Relaxed structures: BaSr4Ca8

Films of BaSr4Ca8 with (110) faces were cut to different thicknesses. Each has the bulk's composition, and bare surfaces. Indices refer to the conventional cell of the ordered crystal (C2/m). The in-plane lattice was held at the bulk's, and all atoms relaxed.

BaSr4Ca8 (C2/m), relaxed in r2SCAN:
{"group": "C2/m", "cell": {"a": 12.978, "b": 5.785, "c": 16.935, "beta": 94.6}, "sites": [["Ba", "2a", 0, 0, 0], ["Ca", "4i", 0.0364, 0.5, 0.384], ["Ca", "4i", 0.0727, 0, 0.7626], ["Ca", "4i", 0.1896, 0.5, 0.917], ["Ca", "4i", 0.2325, 0, 0.3076], ["Sr", "4i", 0.1226, 0.5, 0.1595], ["Sr", "4i", 0.1542, 0, 0.5393]]}

The (110) surface of BaSr4Ca8 (C2/m), 5.2 Å film, relaxed in r2SCAN:
13
Lattice="16.9348 -0.0154 0 -0.5133 7.0856 0 0 0 17.7877" pbc="T T F"
Sr 3.107 2.234 7.206
Ca 5.843 6.659 7.24
Sr 8.156 3.338 7.294
Ca 15.173 0.96 7.378
Ca 10.757 0.117 7.666
Ca 12.474 3.911 7.946
Ba 16.424 4.688 8.894
Ca 3.439 5.48 9.841
Ca 5.669 2.188 10.121
Ca 1.253 1.345 10.409
Ca 10.069 2.732 10.548
Sr 7.757 6.052 10.493
Sr 13.319 0.071 10.582

The (110) surface of BaSr4Ca8 (C2/m), 5.2 Å film, relaxed in PBEsol:
13
Lattice="16.4587 -0.0001 0 -0.4926 6.913 0 0 0 17.7877" pbc="T T F"
Sr 3.045 2.25 7.236
Sr 7.924 3.291 7.31
Ca 5.694 6.528 7.273
Ca 14.739 0.937 7.407
Ca 10.433 0.133 7.659
Ca 12.112 3.823 7.938
Ba 15.966 4.588 8.894
Ca 3.362 5.354 9.849
Ca 5.533 2.131 10.129
Ca 1.227 1.327 10.381
Ca 9.78 2.649 10.515
Sr 7.55 5.886 10.478
Sr 12.921 0.014 10.552

The (110) surface of BaSr4Ca8 (C2/m), 10.3 Å film, relaxed in r2SCAN:
26
Lattice="16.9348 -0.0154 0 -0.5133 7.0856 0 0 0 22.9585" pbc="T T F"
Ca 5.942 6.486 6.609
Sr 2.574 0.705 6.88
Ca 15.289 0.954 7.414
Ca 11.434 1.892 7.711
Sr 7.457 2.966 7.98
Ca 3.673 4.114 8.636
Ba 16.516 4.639 8.692
Ca 12.344 5.458 9.213
Sr 8.462 6.513 9.66
Ca 4.984 0.514 10.093
Ca 1.058 1.299 10.517
Sr 13.833 1.989 10.81
Ca 9.912 3.003 11.235
Ca 6.003 4.005 11.723
Sr 2.082 5.019 12.149
Ca 14.857 5.709 12.441
Ca 10.93 6.494 12.865
Sr 7.453 0.495 13.298
Ca 3.571 1.55 13.745
Ba 16.334 2.354 14.266
Ca 12.242 2.894 14.322
Sr 8.458 4.042 14.979
Ca 4.481 5.116 15.247
Ca 0.625 6.054 15.544
Sr 13.341 6.303 16.078
Ca 9.973 0.523 16.35

The (110) surface of BaSr4Ca8 (C2/m), 10.3 Å film, relaxed in PBEsol:
26
Lattice="16.4587 -0.0001 0 -0.4926 6.913 0 0 0 22.9585" pbc="T T F"
Ca 5.829 6.334 6.689
Sr 2.503 0.675 6.95
Ca 14.87 0.981 7.453
Ca 11.081 1.859 7.756
Sr 7.226 2.898 8.084
Ca 3.541 4.018 8.693
Ba 16.046 4.563 8.779
Ca 12.016 5.348 9.247
Sr 8.229 6.356 9.709
Ca 4.842 0.498 10.116
Ca 1.026 1.277 10.519
Sr 13.459 1.956 10.809
Ca 9.648 2.94 11.236
Ca 5.826 3.911 11.722
Sr 2.015 4.896 12.15
Ca 14.447 5.575 12.439
Ca 10.631 6.354 12.843
Sr 7.244 0.496 13.249
Ca 3.458 1.504 13.712
Ba 15.886 2.289 14.179
Ca 11.933 2.834 14.265
Sr 8.247 3.954 14.875
Ca 4.393 4.993 15.202
Ca 0.603 5.871 15.505
Sr 12.97 6.177 16.008
Ca 9.645 0.518 16.269

The (110) surface of BaSr4Ca8 (C2/m), 15.5 Å film, relaxed in r2SCAN:
39
Lattice="16.9348 -0.0154 0 -0.5133 7.0856 0 0 0 28.1292" pbc="T T F"
Ca 5.988 6.581 6.557
Sr 2.582 0.765 6.725
Ca 15.264 0.99 7.319
Ca 11.409 1.928 7.666
Sr 7.476 3.052 7.96
Ca 3.669 4.17 8.548
Ba 16.511 4.673 8.539
Ca 12.319 5.529 9.157
Sr 8.434 6.595 9.663
Ca 4.953 0.551 10.008
Ca 1.069 1.32 10.341
Sr 13.838 2.066 10.751
Ca 9.962 3.089 11.222
Ca 5.973 4.02 11.659
Sr 2.033 5.034 12.099
Ca 14.845 5.736 12.312
Ca 10.95 6.653 12.808
Sr 7.418 0.518 13.274
Ca 3.561 1.511 13.696
Ba 16.426 2.305 14.065
Ca 12.356 3.114 14.433
Sr 8.499 4.107 14.855
Ca 4.454 5.058 15.321
Ca 0.559 5.975 15.817
Sr 13.371 6.677 16.03
Ca 9.944 0.606 16.47
Ca 5.955 1.536 16.907
Sr 2.079 2.56 17.378
Ca 14.848 3.306 17.788
Ca 10.964 4.075 18.121
Sr 6.97 5.116 18.466
Ca 3.085 6.182 18.972
Ca 12.248 0.456 19.582
Ba 15.827 7.023 19.591
Sr 8.441 1.574 20.169
Ca 4.508 2.698 20.463
Ca 0.653 3.636 20.81
Sr 13.335 3.861 21.405
Ca 9.416 5.13 21.573
